Relaxed structures: Ga3P2As

In Ga3P2As, every As atom was replaced by N or Sb. Each began in the structure of Ga3P2As, and the atoms and the lattice relaxed within its symmetry.

Ga3P2As (I-4m2), relaxed in r2SCAN+rVV10 (VASP):
{"group": "I-4m2", "cell": {"a": 3.896, "c": 16.496}, "sites": [["As", "2d", 0, 0.5, 0.75], ["Ga", "2b", 0, 0, 0.5], ["Ga", "4e", 0, 0, 0.1628], ["P", "4f", 0, 0.5, 0.0814]]}

Ga3P2N (I-4m2), relaxed in LDA (Quantum ESPRESSO):
{"group": "I-4m2", "cell": {"a": 3.612, "c": 15.075}, "sites": [["Ga", "2b", 0, 0, 0.5], ["Ga", "4e", 0, 0, 0.1858], ["N", "2d", 0, 0.5, 0.75], ["P", "4f", 0, 0.5, 0.0927]]}

Ga3P2Sb (I-4m2), relaxed in r2SCAN+rVV10 (VASP):
{"group": "I-4m2", "cell": {"a": 4.003, "c": 16.967}, "sites": [["Ga", "2b", 0, 0, 0.5], ["Ga", "4e", 0, 0, 0.1542], ["P", "4f", 0, 0.5, 0.0771], ["Sb", "2d", 0, 0.5, 0.75]]}

Ga3P2Sb (I-4m2), held on the lattice of Ga3P2As, relaxed in LDA (Quantum ESPRESSO):
{"group": "I-4m2", "cell": {"a": 3.866, "c": 16.364}, "sites": [["Ga", "2b", 0, 0, 0.5], ["Ga", "4e", 0, 0, 0.1538], ["P", "4f", 0, 0.5, 0.0771], ["Sb", "2d", 0, 0.5, 0.75]]}
